Relaxed structures from a DFT study of interstitial N in AlF3 (R-3c)

They can include metastable forms and reference structures, such as a clean host or a free molecule. Learned potentials proposed many of the starting structures, and made any amorphous part.

A periodic cell (Al16F48N, charge -3), relaxed in r2SCAN:
65
Lattice="-4.884 -8.4593 0 -9.768 0 0 -4.884 -2.8198 -8.323" pbc="T T T"
Al -7.325 -7.009 -8.237
F -13.376 -3.757 -7.71
F -14.271 -9.733 -7.389
F -11.713 -5.676 -7.37
F -8.543 -3.675 -7.42
F -9.306 -9.842 -7.317
F -11.163 -8.112 -7.273
F -6.913 -5.567 -7.267
F -16.031 -7.935 -7.166
F -13.614 -7.345 -7.248
F -10.936 -3.27 -7.175
F -6.113 -3.179 -7.176
F -8.686 -7.432 -7.084
Al -12.207 -4.254 -6.428
Al -9.757 -8.528 -6.156
Al -7.318 -4.159 -6.229
Al -14.66 -8.383 -6.111
F -13.565 -5.087 -5.766
F -12.534 -2.757 -5.59
F -8.567 -5.17 -5.371
F -13.133 -8.78 -5.262
F -10.843 -9.599 -5.211
F -15.528 -9.537 -5.23
F -7.795 -2.78 -5.171
F -10.211 -7.109 -5.125
F -11.029 -4.712 -5.117
F -6.073 -4.611 -5.14
F -8.504 -9.107 -5.017
F -14.967 -6.973 -5.03
Al -9.82 -5.614 -4.155
Al -12.269 -9.822 -4.118
F -12.767 -6.431 -4.063
Al -14.421 -5.354 -4.062
Al -3.18 -2.257 -3.981
N -4.167 -3.683 -3.474
F -8.676 -6.629 -3.276
F -9.381 -4.107 -3.218
F -11.339 -2.481 -3.16
F -11.834 -8.398 -3.142
F -6.44 -5.7 -3.106
F -8.874 -1.657 -3.141
F -6.698 -8.293 -3.037
F -6.487 -2.349 -2.965
F -10.932 -5.901 -2.799
F -3.939 -1.323 -2.698
F -14.114 -6.142 -2.376
Al -12.413 -6.842 -2.285
Al -7.271 -6.955 -2.183
Al -4.911 -2.82 -2.074
Al -9.877 -2.742 -2.136
F -13.399 -8.045 -1.312
F -8.447 -7.931 -1.152
F -7.855 -5.589 -1.062
F -5.954 -3.945 -1.089
F -8.423 -3.135 -1.064
F -10.301 -1.355 -1.071
F -10.995 -7.532 -1.015
F -10.828 -3.794 -1.035
F -12.47 -5.642 -0.852
F -5.363 -1.482 -0.878
F -6.059 -7.288 -0.848
F -3.561 -3.179 -0.819
Al -9.771 -8.37 -0.074
Al -4.887 -8.38 -0.102
Al -7.361 -4.25 -0.033

A periodic cell (Al16F48N, charge -1), relaxed in r2SCAN:
65
Lattice="-4.884 -8.4593 0 -9.768 0 0 -4.884 -2.8198 -8.323" pbc="T T T"
Al -12.163 -7.035 -8.319
Al -14.59 -2.822 -8.297
F -13.588 -3.985 -7.405
F -14.19 -9.871 -7.283
F -9.308 -9.826 -7.315
F -16.045 -8.121 -7.288
F -11.136 -8.103 -7.312
F -13.601 -7.407 -7.283
F -8.71 -7.363 -7.284
F -11.737 -5.651 -7.279
F -6.855 -5.635 -7.298
F -8.681 -3.881 -7.3
F -11.117 -3.205 -7.329
F -6.25 -3.167 -7.252
Al -14.622 -8.465 -6.231
Al -9.715 -8.438 -6.234
Al -12.196 -4.212 -6.229
Al -7.28 -4.236 -6.239
F -15.595 -9.513 -5.182
F -10.809 -9.422 -5.225
F -13.194 -8.792 -5.187
F -15.057 -7.074 -5.185
F -10.181 -7.015 -5.215
F -13.204 -5.417 -5.245
F -8.311 -5.301 -5.218
F -5.936 -4.672 -5.169
F -10.702 -4.577 -5.234
N -12.677 -2.808 -5.21
F -7.695 -2.816 -5.2
F -4.389 -2.837 -5.188
F -8.326 -8.654 -5.145
Al -17.085 -9.873 -4.177
Al -12.164 -9.854 -4.165
Al -14.597 -5.647 -4.166
Al -9.739 -5.622 -4.174
F -11.739 -8.454 -3.106
F -6.856 -8.437 -3.129
F -13.593 -6.723 -3.115
F -8.717 -6.677 -3.118
F -11.163 -5.967 -3.12
F -6.253 -5.989 -3.093
F -4.421 -4.27 -3.075
F -9.308 -4.213 -3.127
F -6.255 -2.466 -3.146
F -11.125 -2.417 -3.069
F -8.686 -1.748 -3.11
F -3.828 -1.644 -3.004
Al -7.278 -7.053 -2.085
Al -12.163 -7.043 -2.079
Al -9.728 -2.801 -2.077
Al -4.824 -2.807 -2.105
F -10.724 -7.377 -1.051
F -5.864 -3.867 -1.062
F -13.17 -8.098 -1.036
F -8.302 -8.107 -1.046
F -5.863 -7.405 -1.018
F -12.584 -5.634 -1.04
F -7.696 -5.635 -1.04
F -10.73 -3.896 -1.041
F -8.301 -3.166 -1.043
F -3.408 -3.167 -1.036
F -10.15 -1.392 -1.043
F -5.27 -1.419 -1.035
Al -12.163 -4.225 -0.002
Al -4.841 -0.008 -0.007

A periodic cell (Al16F48N, charge +1, atomic moments summing to 1.5 μB), relaxed in r2SCAN:
65
Lattice="-4.884 -8.4593 0 -9.768 0 0 -4.884 -2.8198 -8.323" pbc="T T T"
F -11.161 -8.174 -7.355
F -11.607 -5.758 -7.354
F -13.533 -3.948 -7.357
F -14.211 -9.871 -7.284
F -9.279 -9.882 -7.255
F -16.044 -8.114 -7.292
F -13.589 -7.373 -7.255
F -8.713 -7.395 -7.264
F -6.884 -5.642 -7.295
F -8.719 -3.874 -7.294
F -11.171 -3.186 -7.24
F -6.222 -3.194 -7.238
Al -12.103 -4.44 -6.393
Al -14.628 -8.46 -6.252
Al -9.759 -8.428 -6.262
Al -7.311 -4.246 -6.246
F -13.205 -5.309 -5.264
F -15.702 -9.554 -5.222
F -10.809 -9.431 -5.222
F -13.247 -8.821 -5.178
F -15.067 -7.089 -5.166
F -10.185 -7.013 -5.235
F -8.369 -5.283 -5.233
F -5.924 -4.671 -5.183
F -10.825 -4.546 -5.173
N -12.955 -2.825 -5.2
F -7.683 -2.822 -5.2
F -4.462 -2.822 -5.201
F -8.325 -8.794 -5.133
Al -12.194 -9.857 -4.157
Al -9.745 -5.641 -4.151
Al -14.644 -5.673 -4.14
Al -7.219 -9.66 -4.009
F -8.701 -6.726 -3.154
F -11.169 -2.454 -3.164
F -6.225 -2.449 -3.16
F -11.769 -8.459 -3.11
F -13.602 -6.702 -3.132
F -11.157 -5.987 -3.106
F -6.284 -5.925 -3.055
F -9.327 -4.23 -3.122
F -4.395 -4.22 -3.148
F -8.716 -1.768 -3.106
F -3.77 -1.693 -3.051
F -6.722 -8.343 -3.047
Al -12.18 -7.05 -2.075
Al -9.734 -2.822 -2.074
Al -4.856 -2.829 -2.063
Al -7.307 -6.992 -2.033
F -13.217 -8.11 -1.058
F -8.312 -8.128 -1.063
F -10.768 -3.879 -1.066
F -5.891 -3.949 -1.115
F -10.181 -1.392 -1.063
F -10.764 -7.406 -1.022
F -5.899 -7.333 -0.957
F -12.606 -5.641 -1.039
F -7.843 -5.64 -1.04
F -8.313 -3.155 -1.017
F -3.443 -3.172 -1.03
F -5.296 -1.432 -1.015
Al -14.625 -8.453 -0.017
Al -9.735 -8.46 -0.006
Al -7.305 -4.288 -0.047
Al -12.18 -4.232 -0.005

A periodic cell (Al16F48N, charge +3), relaxed in r2SCAN:
65
Lattice="-4.884 -8.4593 0 -9.768 0 0 -4.884 -2.8198 -8.323" pbc="T T T"
Al -12.21 -7.05 -8.278
Al -9.694 -11.157 -8.233
Al -17.03 -7.176 -8.237
Al -9.904 -2.816 -8.236
F -6.777 -5.638 -7.416
F -8.816 -4.005 -7.416
F -6.384 -3.051 -7.415
F -14.171 -9.961 -7.211
F -9.293 -9.797 -7.226
F -16.049 -8.205 -7.228
F -11.152 -8.068 -7.24
F -13.621 -7.459 -7.24
F -8.713 -7.297 -7.22
F -11.861 -5.621 -7.242
F -13.751 -3.894 -7.213
F -11.285 -3.146 -7.225
Al -14.616 -8.498 -6.188
Al -9.753 -8.409 -6.188
Al -12.261 -4.239 -6.191
F -15.634 -9.542 -5.152
F -10.811 -9.501 -5.155
F -8.333 -8.77 -5.16
F -15.036 -7.024 -5.167
F -8.111 -5.194 -5.201
F -10.781 -4.611 -5.165
F -6.087 -4.401 -5.195
F -7.787 -3.043 -5.187
F -12.657 -2.83 -5.163
F -13.208 -8.86 -5.121
F -10.139 -7.004 -5.126
F -13.282 -5.279 -5.127
N -7.327 -4.221 -4.552
Al -12.21 -1.411 -4.167
Al -12.16 -9.694 -3.997
Al -14.519 -5.777 -3.997
Al -9.955 -5.683 -3.998
F -6.902 -8.456 -3.103
F -6.297 -5.971 -3.148
F -9.353 -4.248 -3.149
F -11.201 -2.493 -3.106
F -6.33 -2.47 -3.145
F -3.88 -1.756 -3.106
F -11.66 -8.382 -2.99
F -13.634 -6.866 -2.994
F -8.78 -6.683 -3.04
F -11.342 -5.912 -2.999
F -4.472 -4.264 -3.035
F -8.734 -1.742 -3.04
Al -7.27 -7.041 -2.083
Al -9.794 -2.873 -2.079
Al -4.918 -2.777 -2.077
Al -12.209 -7.053 -1.923
F -5.784 -7.385 -1.094
F -10.82 -3.994 -1.083
F -5.367 -1.32 -1.089
F -8.128 -8.394 -0.962
F -13.157 -8.227 -0.953
F -10.719 -7.279 -0.951
F -7.69 -5.696 -0.994
F -12.757 -5.647 -0.953
F -5.873 -3.811 -0.988
F -8.415 -3.184 -0.993
F -3.317 -2.84 -0.953
F -10.542 -1.462 -0.96
Al -2.441 -1.41 -0.004

A periodic cell (Al16F48N, charge -2, atomic moments summing to 0.6 μB), relaxed in r2SCAN:
65
Lattice="-4.884 -8.4593 0 -9.768 0 0 -4.884 -2.8198 -8.323" pbc="T T T"
F -6.989 -5.519 -7.48
F -13.638 -4.037 -7.452
F -14.306 -9.777 -7.4
F -9.315 -9.804 -7.371
F -11.166 -3.165 -7.395
F -11.148 -8.088 -7.291
F -13.581 -7.365 -7.302
F -8.746 -7.345 -7.335
F -11.76 -5.619 -7.292
F -6.243 -3.106 -7.263
F -16.04 -7.922 -7.203
F -8.697 -3.71 -7.18
Al -7.256 -4.238 -6.269
Al -14.601 -8.413 -6.232
Al -9.695 -8.446 -6.246
Al -12.222 -4.141 -6.245
F -5.868 -4.963 -5.506
N -12.733 -2.676 -5.365
F -13.111 -8.94 -5.348
F -8.31 -5.312 -5.252
F -10.694 -4.576 -5.284
F -15.594 -9.477 -5.217
F -10.683 -9.525 -5.193
F -8.272 -8.536 -5.184
F -10.205 -7.027 -5.218
F -13.129 -5.306 -5.153
F -14.863 -7.11 -5.09
F -7.525 -2.923 -5.067
Al -17.108 -9.858 -4.236
Al -12.133 -9.854 -4.153
Al -9.75 -5.611 -4.205
Al -4.78 -5.457 -4.087
F -5.132 -3.562 -4.003
F -11.751 -8.346 -3.271
F -6.862 -8.414 -3.156
F -6.282 -5.903 -3.151
F -9.312 -4.183 -3.179
F -8.773 -1.694 -3.197
F -13.612 -6.847 -3.126
F -8.72 -6.643 -3.128
F -11.173 -5.908 -3.127
F -11.178 -2.426 -3.098
F -3.836 -1.642 -3.065
F -6.435 -2.188 -2.808
F -4.075 -4.687 -2.559
Al -4.806 -2.938 -2.268
Al -12.177 -7.043 -2.122
Al -7.257 -7.021 -2.12
Al -9.75 -2.776 -2.124
F -10.69 -7.474 -1.196
F -13.14 -8.153 -1.06
F -5.824 -7.375 -1.078
F -7.68 -5.617 -1.053
F -10.718 -3.889 -1.072
F -5.88 -3.875 -1.096
F -8.325 -3.153 -1.084
F -3.378 -3.127 -1.089
F -10.186 -1.37 -1.089
F -8.251 -8.07 -1.04
F -5.112 -1.479 -0.966
F -12.444 -5.747 -0.904
Al -9.721 -8.468 -0.051
Al -12.185 -4.196 -0.051
Al -14.581 -8.458 -0.008
Al -7.271 -4.182 -0.019

A periodic cell (Al16F48N, atomic moments summing to 0.7 μB), relaxed in r2SCAN:
65
Lattice="-4.884 -8.4593 0 -9.768 0 0 -4.884 -2.8198 -8.323" pbc="T T T"
F -13.578 -3.96 -7.39
F -14.207 -9.87 -7.285
F -9.3 -9.86 -7.29
F -16.056 -8.122 -7.289
F -11.16 -8.133 -7.328
F -13.609 -7.389 -7.269
F -8.723 -7.383 -7.273
F -11.708 -5.687 -7.303
F -6.878 -5.642 -7.292
F -8.712 -3.88 -7.294
F -11.155 -3.179 -7.28
F -6.248 -3.18 -7.246
Al -12.172 -4.306 -6.298
Al -14.633 -8.462 -6.242
Al -9.748 -8.439 -6.249
Al -7.303 -4.241 -6.241
F -15.655 -9.531 -5.21
F -10.813 -9.449 -5.228
F -13.227 -8.805 -5.182
F -8.338 -8.739 -5.157
F -15.072 -7.078 -5.179
F -10.191 -7.024 -5.223
F -13.216 -5.36 -5.237
F -8.345 -5.297 -5.225
F -5.93 -4.651 -5.173
F -10.771 -4.57 -5.193
N -12.725 -2.821 -5.201
F -7.705 -2.821 -5.201
F -4.325 -2.823 -5.199
Al -12.188 -9.861 -4.162
Al -14.633 -5.661 -4.152
Al -9.75 -5.64 -4.162
Al -7.289 -9.794 -4.104
F -6.252 -2.462 -3.153
F -11.763 -8.459 -3.112
F -6.823 -8.414 -3.101
F -13.61 -6.715 -3.122
F -8.722 -6.711 -3.136
F -11.171 -5.98 -3.112
F -6.282 -5.967 -3.08
F -9.324 -4.231 -3.122
F -4.416 -4.243 -3.111
F -11.158 -2.461 -3.119
F -8.715 -1.764 -3.112
F -3.814 -1.681 -3.016
Al -12.182 -7.05 -2.078
Al -7.305 -7.034 -2.064
Al -9.742 -2.819 -2.077
Al -4.855 -2.818 -2.076
F -13.205 -8.11 -1.053
F -8.32 -8.125 -1.055
F -10.761 -3.892 -1.053
F -5.888 -3.905 -1.079
F -10.182 -1.396 -1.061
F -10.756 -7.395 -1.036
F -5.891 -7.378 -0.999
F -12.606 -5.641 -1.039
F -7.767 -5.641 -1.04
F -8.32 -3.16 -1.03
F -3.438 -3.172 -1.028
F -5.3 -1.428 -1.017
Al -12.183 -4.232 -0.002
Al -7.305 -4.248 -0.017
Al -9.738 -0.004 -0.004
Al -4.857 -0.005 -0.004

A periodic cell (Al16F48N, charge +2, atomic moments summing to 0.8 μB), relaxed in r2SCAN:
65
Lattice="-4.884 -8.4593 0 -9.768 0 0 -4.884 -2.8198 -8.323" pbc="T T T"
Al -17.027 -7.195 -8.274
Al -12.21 -7.042 -8.284
Al -7.335 -4.251 -8.254
Al -9.696 -11.195 -8.219
Al -9.889 -2.809 -8.22
F -6.789 -5.68 -7.395
F -8.828 -4.002 -7.374
F -6.363 -3.096 -7.353
F -14.19 -9.896 -7.261
F -11.154 -8.065 -7.255
F -13.645 -7.404 -7.269
F -8.712 -7.347 -7.264
F -9.29 -9.824 -7.22
F -16.05 -8.207 -7.241
F -11.825 -5.618 -7.25
F -13.719 -3.916 -7.211
F -11.28 -3.132 -7.218
Al -14.605 -8.464 -6.182
Al -9.756 -8.424 -6.191
Al -12.232 -4.249 -6.181
F -15.623 -9.53 -5.152
F -10.792 -9.457 -5.165
F -8.31 -8.777 -5.176
F -15.105 -7.004 -5.183
F -10.085 -6.984 -5.164
F -8.091 -5.306 -5.152
F -10.759 -4.601 -5.164
F -12.646 -2.835 -5.162
F -8.055 -2.527 -5.194
F -13.211 -8.574 -5.09
F -13.245 -5.299 -5.127
F -6.003 -4.597 -5.144
N -7.259 -4.391 -4.472
Al -12.28 -9.792 -4.152
Al -12.199 -1.412 -4.166
Al -14.549 -5.749 -4.035
Al -9.881 -5.672 -4.03
F -6.362 -2.466 -3.152
F -6.901 -8.474 -3.08
F -6.247 -6.024 -3.062
F -9.335 -4.245 -3.135
F -11.216 -2.502 -3.101
F -3.883 -1.744 -3.114
F -11.731 -8.47 -3.042
F -13.634 -6.824 -3.02
F -8.754 -6.7 -3.024
F -11.281 -5.978 -3.048
F -4.467 -4.243 -3.044
F -8.81 -1.639 -2.944
Al -9.781 -2.856 -2.094
Al -4.961 -2.754 -2.114
Al -12.2 -7.118 -2.002
Al -7.265 -7.063 -2.049
F -10.804 -3.988 -1.095
F -5.356 -1.332 -1.065
F -13.172 -8.219 -0.953
F -5.803 -7.407 -1.039
F -10.723 -7.337 -0.992
F -12.695 -5.676 -1.005
F -7.7 -5.702 -0.98
F -5.878 -3.815 -1.003
F -8.402 -3.176 -0.999
F -8.123 -8.406 -0.925
F -3.312 -2.838 -0.946
F -10.56 -1.468 -0.918

A periodic cell (Al16F48N, charge -2, atomic moments summing to 0.6 μB), relaxed in r2SCAN:
65
Lattice="-4.884 -8.4593 0 -9.768 0 0 -4.884 -2.8198 -8.323" pbc="T T T"
F -16.065 -8.186 -7.352
F -8.758 -7.566 -7.365
F -13.548 -3.969 -7.419
F -8.707 -3.947 -7.367
F -14.179 -9.908 -7.311
F -11.228 -8.126 -7.3
F -13.673 -7.398 -7.343
F -11.735 -5.689 -7.303
F -6.241 -3.321 -7.349
F -6.96 -5.764 -7.239
F -11.066 -3.246 -7.244
F -9.605 -10.006 -7.121
Al -14.633 -8.498 -6.266
Al -12.185 -4.259 -6.295
Al -7.294 -4.255 -6.297
Al -9.808 -8.525 -6.229
F -7.651 -2.795 -5.369
F -15.722 -9.557 -5.307
F -13.134 -8.688 -5.342
F -10.134 -7.04 -5.285
F -13.268 -5.299 -5.327
F -12.652 -2.844 -5.285
F -8.341 -8.838 -5.207
F -15.095 -7.081 -5.238
F -8.373 -5.246 -5.209
F -10.835 -4.629 -5.164
F -5.915 -4.63 -5.199
F -10.813 -9.459 -5.102
Al -14.622 -5.665 -4.207
Al -12.187 -1.475 -4.177
Al -9.784 -5.698 -4.142
Al -7.425 -1.425 -4.141
N -8.96 -1.822 -3.352
F -13.514 -6.626 -3.27
F -8.671 -6.789 -3.199
F -4.44 -4.232 -3.176
F -6.282 -2.549 -3.176
F -3.909 -1.736 -3.159
F -6.853 -8.529 -3.126
F -11.158 -6.154 -3.137
F -6.243 -6.045 -3.117
F -11.429 -2.67 -3.099
F -11.729 -8.531 -3.047
F -9.396 -4.376 -3.048
Al -7.285 -7.103 -2.099
Al -9.801 -2.814 -2.14
Al -4.891 -2.837 -2.126
Al -12.309 -7.205 -1.968
F -13.796 -8.386 -1.846
F -12.624 -5.531 -1.258
F -8.286 -8.186 -1.076
F -10.637 -7.409 -1.109
F -7.758 -5.673 -1.091
F -5.885 -3.935 -1.074
F -5.325 -1.442 -1.063
F -5.943 -7.35 -0.954
F -10.767 -3.923 -1.031
F -8.337 -3.19 -1.022
F -3.483 -3.152 -1.031
F -10.319 -1.537 -0.962
F -12.758 -7.587 -0.19
Al -14.5 -8.473 -0.149
Al -12.209 -4.288 -0.057
Al -7.34 -4.256 -0.04
Al -4.841 -0.029 -0.041

A periodic cell (Al16F48N, charge -3), relaxed in r2SCAN:
65
Lattice="-4.884 -8.4593 0 -9.768 0 0 -4.884 -2.8198 -8.323" pbc="T T T"
Al -9.847 -11.246 -8.313
F -16.015 -8.008 -7.515
F -8.703 -7.481 -7.482
F -14.229 -9.852 -7.357
F -11.22 -8.096 -7.352
F -11.21 -3.169 -7.365
F -13.624 -7.411 -7.325
F -11.8 -5.658 -7.276
F -13.704 -3.91 -7.311
F -8.777 -3.863 -7.321
F -6.973 -5.631 -7.207
F -9.46 -9.917 -7.092
F -6.33 -2.942 -6.982
Al -14.711 -8.435 -6.341
Al -9.815 -8.41 -6.301
Al -12.235 -4.229 -6.292
Al -7.352 -4.168 -6.24
F -15.807 -9.563 -5.544
F -10.143 -6.933 -5.402
F -12.736 -2.771 -5.363
F -8.411 -8.717 -5.255
F -15.103 -7.005 -5.311
F -10.811 -4.556 -5.252
F -13.338 -8.764 -5.223
F -13.254 -5.284 -5.207
F -8.334 -5.274 -5.248
F -5.92 -4.55 -5.2
F -7.844 -2.806 -5.204
F -10.946 -9.325 -5.106
Al -7.376 -9.806 -4.23
Al -9.731 -5.652 -4.169
Al -4.93 -5.646 -4.185
Al -7.53 -1.413 -4.125
F -11.449 -2.769 -3.361
F -9.075 -1.887 -3.413
F -8.721 -6.877 -3.26
F -11.23 -6.227 -3.346
F -4.081 -1.765 -3.301
F -6.345 -5.953 -3.183
F -4.51 -4.207 -3.169
F -13.689 -6.666 -3.107
F -9.357 -4.435 -3.097
F -6.458 -2.487 -3.142
N -6.589 -8.744 -3.036
F -12.08 -8.545 -2.944
Al -7.216 -7.274 -2.222
Al -4.97 -2.784 -2.158
Al -10.52 -1.651 -2.245
Al -12.229 -6.96 -2.069
F -12.392 -5.298 -1.395
F -9.141 -0.838 -1.412
F -10.724 -7.333 -1.136
F -7.735 -5.705 -1.135
F -5.829 -3.913 -1.075
F -10.787 -3.411 -1.117
F -8.196 -3.116 -1.064
F -3.521 -2.995 -1.09
F -5.377 -1.367 -1.112
F -8.362 -8.108 -1.041
F -5.858 -7.206 -0.922
F -13.087 -7.461 -0.641
F -1.382 -1.197 -0.574
Al -7.37 -4.253 -0.151
Al -12.129 -4.034 -0.169
Al -9.777 -8.435 -0.067

A periodic cell (Al16F48N, charge -2, atomic moments summing to 0.6 μB), relaxed in r2SCAN:
65
Lattice="-4.884 -8.4593 0 -9.768 0 0 -4.884 -2.8198 -8.323" pbc="T T T"
Al -9.845 -11.24 -8.315
F -16.022 -8.02 -7.488
F -8.704 -7.483 -7.477
F -11.226 -8.092 -7.356
F -11.22 -3.155 -7.363
F -14.244 -9.853 -7.347
F -13.63 -7.388 -7.329
F -11.787 -5.65 -7.303
F -13.709 -3.916 -7.318
F -8.769 -3.854 -7.334
F -6.957 -5.627 -7.217
F -9.465 -9.914 -7.093
F -6.313 -2.988 -7.038
Al -14.692 -8.424 -6.344
Al -9.818 -8.404 -6.303
Al -12.237 -4.236 -6.313
Al -7.352 -4.171 -6.245
F -15.781 -9.514 -5.431
F -10.133 -6.927 -5.405
F -12.743 -2.78 -5.372
F -15.108 -7.028 -5.269
F -10.823 -4.543 -5.256
F -13.32 -8.755 -5.23
F -8.395 -8.714 -5.247
F -13.248 -5.293 -5.23
F -8.34 -5.258 -5.249
F -5.925 -4.553 -5.195
F -7.821 -2.788 -5.221
F -10.921 -9.318 -5.099
Al -7.417 -9.864 -4.274
Al -9.745 -5.635 -4.185
Al -4.907 -5.625 -4.197
Al -7.506 -1.405 -4.136
F -11.222 -6.236 -3.351
F -9.092 -1.862 -3.43
F -8.699 -6.846 -3.261
F -11.481 -2.748 -3.328
F -6.319 -5.996 -3.185
F -4.501 -4.191 -3.177
F -4.032 -1.719 -3.246
F -13.688 -6.663 -3.112
F -9.394 -4.408 -3.107
F -6.438 -2.476 -3.147
N -6.621 -8.757 -2.992
F -12.095 -8.553 -2.937
Al -7.258 -7.161 -2.16
Al -10.435 -1.838 -2.173
Al -12.224 -6.96 -2.075
Al -4.965 -2.785 -2.147
F -12.371 -5.303 -1.384
F -9.156 -0.886 -1.385
F -8.371 -8.115 -1.087
F -10.73 -7.339 -1.131
F -7.749 -5.689 -1.131
F -5.831 -3.923 -1.084
F -10.756 -3.423 -1.106
F -8.204 -3.127 -1.096
F -3.509 -3.009 -1.09
F -5.375 -1.374 -1.104
F -5.875 -7.211 -0.933
F -13.124 -7.475 -0.672
F -1.481 -1.191 -0.686
Al -9.785 -8.438 -0.066
Al -7.365 -4.223 -0.138
Al -12.137 -4.05 -0.149

A periodic cell (Al38F114N, charge -3), relaxed in r2SCAN:
153
Lattice="0 0 -12.4844 7.326 9.8692 4.1615 12.21 -1.4099 -4.1615" pbc="T T T"
N 12.963 -0.175 -15.56
Al 12.34 1.229 -14.658
F 11.812 2.78 -13.574
F 6.283 0.396 -13.463
F 11.174 0.383 -13.475
F 8.724 1.071 -13.501
F 13.689 1.2 -13.353
Al 4.792 -0.03 -12.484
Al 9.774 0.011 -12.48
Al 12.208 4.164 -12.549
F 8.316 -0.353 -11.455
F 5.89 3.798 -11.538
F 15.665 3.797 -11.518
F 10.779 3.862 -11.475
F 12.643 5.617 -11.525
F 17.977 8.089 -11.538
F 10.765 -1.062 -11.421
F 10.15 1.409 -11.408
F 3.439 3.184 -11.399
F 8.329 3.158 -11.446
F 13.22 3.166 -11.44
F 15.606 7.37 -11.428
F 5.146 1.362 -11.345
Al 1.82 -0.044 -10.707
Al 12.207 -1.4 -10.39
Al 9.762 2.843 -10.396
Al 14.643 2.806 -10.395
Al 4.878 2.87 -10.353
Al 12.198 6.994 -10.441
Al 17.094 7.068 -10.402
F 3.164 0.701 -9.833
F 4.606 4.503 -9.61
F 6.432 2.527 -9.45
F 11.214 5.86 -9.496
F 6.905 0.016 -9.381
F 11.195 2.502 -9.362
F 9.328 4.242 -9.378
F 14.257 4.248 -9.398
F 8.781 6.71 -9.41
F 13.636 6.679 -9.4
F 11.859 8.443 -9.45
F 16.655 8.474 -9.363
F 11.732 0 -9.311
F 8.785 1.748 -9.34
F 13.605 1.825 -9.3
F 16.069 6 -9.35
F 6.362 6.103 -9.29
F 1.268 -0.058 -9.009
F 4.108 2.374 -8.865
Al 2.442 1.397 -8.309
Al 7.319 1.431 -8.345
Al 12.18 1.423 -8.307
Al 14.639 5.639 -8.33
Al 4.892 5.687 -8.342
Al 9.81 5.675 -8.299
F 10.554 9.44 -7.653
F 10.429 6.918 -7.375
F 8.199 8.572 -7.411
F 3.451 0.304 -7.291
F 8.307 0.341 -7.294
F 13.216 0.352 -7.316
F 5.9 1.064 -7.308
F 10.73 1.104 -7.29
F 7.732 2.813 -7.275
F 10.774 4.439 -7.327
F 5.894 4.561 -7.331
F 15.651 4.566 -7.285
F 8.341 5.271 -7.297
F 13.211 5.272 -7.312
F 15.039 7.056 -7.305
F 13.174 8.808 -7.283
F 12.625 2.797 -7.242
F 5.25 7.025 -7.232
F 1.02 1.166 -7.08
F 2.792 2.727 -7.053
Al 4.888 -0.015 -6.274
Al 9.731 0.014 -6.252
Al 14.606 8.458 -6.25
Al 12.182 4.234 -6.242
Al 7.329 4.252 -6.246
F 11.152 -0.297 -5.26
F 6.31 -0.305 -5.178
F 4.472 1.407 -5.228
F 9.295 1.416 -5.217
F 14.27 1.422 -5.25
F 6.301 3.144 -5.224
F 11.19 3.149 -5.193
F 3.882 3.933 -5.175
F 8.736 3.862 -5.18
F 13.651 3.885 -5.231
F 6.818 5.589 -5.188
F 11.796 5.616 -5.202
F 16.67 5.646 -5.223
F 13.706 7.35 -5.19
F 18.509 7.419 -5.164
F 6.281 8.118 -5.186
F 16.078 8.122 -5.233
F 8.747 7.217 -5.119
F 11.335 8.225 -5.141
Al 12.187 -1.339 -4.19
Al 4.878 2.813 -4.18
Al 14.634 2.805 -4.155
Al 7.367 7.04 -4.181
Al 12.159 7.098 -4.216
Al 17.076 7.054 -4.171
Al 9.78 2.788 -4.144
F 2.922 0.01 -3.191
F 3.441 2.469 -3.166
F 15.097 4.263 -3.156
F 7.706 -0.032 -3.08
F 5.889 1.741 -3.132
F 10.793 1.715 -3.145
F 8.333 2.433 -3.12
F 13.225 2.575 -3.115
F 5.299 4.201 -3.105
F 10.16 4.204 -3.112
F 13.205 5.984 -3.147
F 5.873 6.68 -3.146
F 10.775 6.684 -3.11
F 15.648 6.723 -3.142
F 17.461 8.473 -3.133
F 8.261 5.904 -3.033
F 7.674 8.398 -3.002
F 12.711 8.426 -3.048
Al 2.428 1.389 -2.101
Al 7.304 1.399 -2.065
Al 4.887 5.635 -2.093
Al 9.757 5.633 -2.102
Al 14.628 5.648 -2.113
F 1.4 0.221 -1.279
F 3.904 1.098 -1.117
F 6.922 2.849 -1.088
F 13.655 4.558 -1.073
F 11.194 5.267 -1.065
F 14.204 7.066 -1.073
F 11.206 8.788 -1.062
F 3.88 4.579 -1.033
F 8.78 4.57 -0.994
F 6.317 5.307 -1.047
F 16.057 5.39 -1.017
F 9.359 7.041 -1.047
F 16.047 8.813 -1.04
F 8.744 9.52 -1.008
Al 7.327 4.235 -0.008
Al 14.629 8.448 -0.003
Al 9.781 8.456 -0.018
F 5.881 7.383 1.02
F 10.774 7.371 1.007
F 8.345 8.1 1.002
F 13.194 8.084 0.994
F 7.683 5.632 1.061
Al 7.339 7.1 2.093
F 6.832 8.536 3.012
